Relaxed structures: Nb6Mo5Rh

One point defect at a time was put into Nb6Mo5Rh: Nb vacancy (next to 6 Mo and 2 Rh); Rh-on-Mo antisite (site 2 of 3); Mo vacancy (site 3 of 3). The perfect cell has 24 atoms. Its lattice was held, and the atoms relaxed.

Nb6Mo5Rh (C2/m), relaxed in r2SCAN:
{"group": "C2/m", "cell": {"a": 7.855, "b": 13.644, "c": 4.537, "beta": 125.28}, "sites": [["Mo", "2c", 0, 0, 0.5], ["Mo", "4g", 0, 0.1668, 0], ["Mo", "4h", 0, 0.3358, 0.5], ["Nb", "4i", 0.2466, 0, 0.2468], ["Nb", "8j", 0.2483, 0.1677, 0.7483], ["Rh", "2b", 0, 0.5, 0]]}

Nb6Mo5Rh (C2/m), relaxed in PBEsol:
{"group": "C2/m", "cell": {"a": 7.795, "b": 13.542, "c": 4.503, "beta": 125.28}, "sites": [["Mo", "2c", 0, 0, 0.5], ["Mo", "4g", 0, 0.1669, 0], ["Mo", "4h", 0, 0.3359, 0.5], ["Nb", "4i", 0.2466, 0, 0.2467], ["Nb", "8j", 0.2483, 0.1676, 0.7483], ["Rh", "2b", 0, 0.5, 0]]}

A neutral Nb vacancy (next to 6 Mo and 2 Rh) in Nb6Mo5Rh (C2/m), 24-atom cell, relaxed in r2SCAN:
23
Lattice="4.5372 6.412 0 -4.5372 6.412 0 -2.2686 -3.206 6.8218" pbc="T T T"
Rh -2.29 3.238 0
Nb -0.002 4.758 0
Mo -2.281 6.44 0
Mo 2.29 6.447 0
Nb 0.007 7.961 0
Rh -2.249 9.64 0
Nb -0.002 11.231 0
Mo 0.005 3.186 2.24
Nb -2.283 8.008 2.249
Mo -0.014 0.003 2.267
Nb -2.252 1.607 2.252
Nb -2.264 4.82 2.281
Nb 2.263 4.819 2.29
Mo 0.006 6.399 2.264
Mo -0.004 9.63 2.258
Nb -0.005 1.613 4.532
Nb 0.005 8.026 4.54
Mo -2.264 -0.02 4.582
Mo -2.262 3.193 4.558
Mo 2.255 3.209 4.555
Nb -4.552 4.802 4.573
Nb 0.016 4.813 4.57
Mo -2.273 6.424 4.563

A neutral Nb vacancy (next to 6 Mo and 2 Rh) in Nb6Mo5Rh (C2/m), 24-atom cell, relaxed in PBEsol:
23
Lattice="4.5029 6.3633 0 -4.5029 6.3633 0 -2.2515 -3.1816 6.7708" pbc="T T T"
Rh -2.264 3.205 0
Nb -0.001 4.733 0
Mo -2.267 6.396 0
Mo 2.272 6.399 0
Nb 0.005 7.907 0
Rh -2.237 9.56 0
Nb -0.001 11.15 0
Nb -2.236 1.591 2.238
Mo 0.004 3.161 2.214
Mo 0.006 6.351 2.25
Nb -2.266 7.948 2.237
Mo -0.004 9.554 2.237
Mo -0.012 0.004 2.254
Nb -2.246 4.782 2.26
Nb 2.246 4.782 2.269
Nb -0.006 1.6 4.502
Mo -2.245 3.169 4.521
Mo 2.24 3.186 4.517
Nb -4.518 4.766 4.534
Nb 0.015 4.773 4.533
Mo -2.255 6.373 4.534
Nb 0.005 7.964 4.511
Mo -2.247 -0.021 4.557

A neutral Rh-on-Mo antisite (site 2 of 3) in Nb6Mo5Rh (C2/m), 24-atom cell, relaxed in r2SCAN:
24
Lattice="4.5372 6.412 0 -4.5372 6.412 0 -2.2686 -3.206 6.8218" pbc="T T T"
Nb -0.002 1.579 0.002
Rh -2.269 3.206 0.001
Mo -2.25 6.413 0.021
Mo 2.25 6.411 0.021
Nb 0.002 11.245 0.002
Mo 0.002 3.233 2.235
Mo -0.002 9.591 2.235
Mo 0 0 2.276
Nb -2.255 1.603 2.292
Nb -2.283 4.809 2.292
Nb 2.283 4.811 2.297
Rh 0 6.412 2.275
Nb -2.283 8.013 2.297
Nb 0 1.615 4.53
Mo -2.269 3.206 4.544
Mo 2.269 3.206 4.547
Nb -4.537 4.797 4.53
Nb -0.002 4.787 4.547
Nb 0.002 8.037 4.547
Mo -2.288 -0.001 4.566
Mo -2.249 6.413 4.566
Rh 0 0 6.82
Nb -2.271 1.618 6.798
Nb -2.266 4.794 6.798

A neutral Rh-on-Mo antisite (site 2 of 3) in Nb6Mo5Rh (C2/m), 24-atom cell, relaxed in PBEsol:
24
Lattice="4.5029 6.3633 0 -4.5029 6.3633 0 -2.2515 -3.1816 6.7708" pbc="T T T"
Nb -0.002 1.567 0.002
Rh -2.251 3.182 0.001
Mo -2.234 6.365 0.021
Mo 2.234 6.362 0.021
Nb 0.002 11.159 0.002
Mo 0.002 3.208 2.218
Mo -0.002 9.519 2.218
Mo 0 0 2.26
Nb -2.238 1.591 2.274
Nb -2.265 4.772 2.274
Nb 2.265 4.775 2.279
Rh 0 6.363 2.259
Nb -2.265 7.952 2.279
Mo -2.271 -0.001 4.532
Nb 0 1.603 4.496
Mo -2.251 3.182 4.509
Mo 2.251 3.182 4.512
Nb -4.502 4.761 4.496
Nb -0.002 4.751 4.514
Mo -2.232 6.364 4.532
Nb 0.002 7.975 4.514
Nb -2.254 1.606 6.748
Nb -2.249 4.758 6.748
Rh 0 0 6.768

A neutral Mo vacancy (site 3 of 3) in Nb6Mo5Rh (C2/m), 24-atom cell, relaxed in r2SCAN:
23
Lattice="4.5372 6.412 0 -4.5372 6.412 0 -2.2686 -3.206 6.8218" pbc="T T T"
Rh -2.264 3.204 0.005
Rh 2.264 3.208 0.005
Nb 0.008 7.984 0
Nb -0.008 11.252 0
Mo 0 3.206 2.238
Mo -0.001 0.004 2.273
Nb -2.266 1.568 2.314
Nb -2.267 4.812 2.294
Nb 2.266 4.844 2.314
Mo 0.001 6.408 2.273
Nb -2.27 8.012 2.294
Mo 0 9.618 2.253
Nb -0.033 1.599 4.528
Mo -2.269 3.204 4.547
Mo 2.269 3.208 4.547
Nb -4.573 4.813 4.534
Nb 0.033 4.813 4.528
Nb 0.036 8.011 4.534
Mo -2.269 6.412 4.583
Nb -2.281 -1.599 6.791
Nb -2.257 1.599 6.791
Mo -4.537 3.206 6.811
Mo 0 3.206 6.819

A neutral Mo vacancy (site 3 of 3) in Nb6Mo5Rh (C2/m), 24-atom cell, relaxed in PBEsol:
23
Lattice="4.5029 6.3633 0 -4.5029 6.3633 0 -2.2515 -3.1816 6.7708" pbc="T T T"
Rh -2.251 3.178 0.011
Rh 2.251 3.185 0.011
Nb 0.007 7.923 -0.001
Nb -0.007 11.167 -0.001
Mo 0 3.182 2.219
Mo 0 9.545 2.233
Mo 0.001 0.004 2.255
Nb -2.248 1.556 2.296
Nb -2.25 4.776 2.276
Nb 2.248 4.807 2.296
Mo -0.001 6.359 2.255
Nb -2.253 7.95 2.276
Nb -0.033 1.587 4.496
Mo -2.252 3.185 4.512
Nb -4.539 4.778 4.5
Nb 0.033 4.777 4.496
Nb 0.036 7.949 4.5
Mo -2.251 9.542 4.512
Mo -2.251 6.363 4.552
Nb -2.261 -1.586 6.739
Nb -2.241 1.586 6.739
Mo -4.503 3.182 6.759
Mo 0 3.182 6.768
